Crystal record: LaAgSb (P-6m2)

LaAgSb was built from LaPtSb (P3m1) by replacing Pt by Ag.

r2SCAN: meta-GGA DFT (our DFT code), gave the structure
HSE06: hybrid DFT (our DFT code), relaxed for itself

Computing times, on virtual CPUs of a shared AMD EPYC server
Method | k-points | One run
r2SCAN (our DFT code) | 10×10×10 | 26 s on 1 CPU
revTPSS (VASP) | 10×10×10 | not given
HSE06 (our DFT code) | 8×8×8 | 79 s on 4 CPUs
One run is the wall time to compute the 3-atom cell from scratch, at fixed geometry with those k-points, plus any analysis of its bands, orbitals and charges, which differs between methods.

A machine-learned potential finds that this structure, once disturbed, distorts and gains at least 28 meV per atom. The plasma energy is the unscreened one, from the bands' slopes on the Fermi surface, which was sampled on a fine grid of its own, and not on the k-mesh. It is not the plasmon's energy, which is shifted by transitions between bands. Among metals that have been measured, Drude fits to optical data mostly come within 10% of such values for simple and noble metals. They are up to about 40% lower for transition metals and their compounds, and lower still for strongly correlated ones. The mean over directions is a root mean square. The product ρλ of resistivity and mean free path follows from the Fermi surface alone, which was sampled on a fine grid of its own, and not on the k-mesh. It assumes one mean free path λ for all electrons, and gives neither ρ nor λ by itself. The smaller it is, the less resistivity a thin film's or wire's surfaces add. As a guide to real films it is rough: among metals that have been measured, fits to resistivity against thickness match it for some, and are larger for most, at times tenfold. The mean over directions is a harmonic one. HSE06 tends to make a metal's bands too wide and its moments too large, so a GGA is often nearer to measurement.

data_LaAgSb
_symmetry_space_group_name_H-M 'P-6m2'
_symmetry_Int_Tables_number 187
_cell_length_a 4.659
_cell_length_b 4.659
_cell_length_c 4.358
_cell_angle_alpha 90
_cell_angle_beta 90
_cell_angle_gamma 120
loop_
_atom_site_label
_atom_site_fract_x
_atom_site_fract_y
_atom_site_fract_z
Sb1 0.6667 0.3333 0
La1 0 0 0.5
Ag1 0.3333 0.6667 0

Formation energy (eV/atom): r2SCAN gives −0.844, HSE06 gives −0.878
Volume per atom (Å³): r2SCAN gives 27.31, HSE06 gives 27.18
Drude plasma energy (mean over directions), in eV: r2SCAN gives 3.16
Resistivity times mean free path, ρλ (mean over directions), in 10⁻¹⁶ Ω m²: r2SCAN gives 18.7

It has no band gap in r2SCAN, and the states at the Fermi level are mainly La d. It has none in HSE06 either.

At 0 K, r2SCAN finds no imaginary vibration at the zone centre, though local-orbital PBEsol in the program CP2K finds a vibration that is very soft or unstable.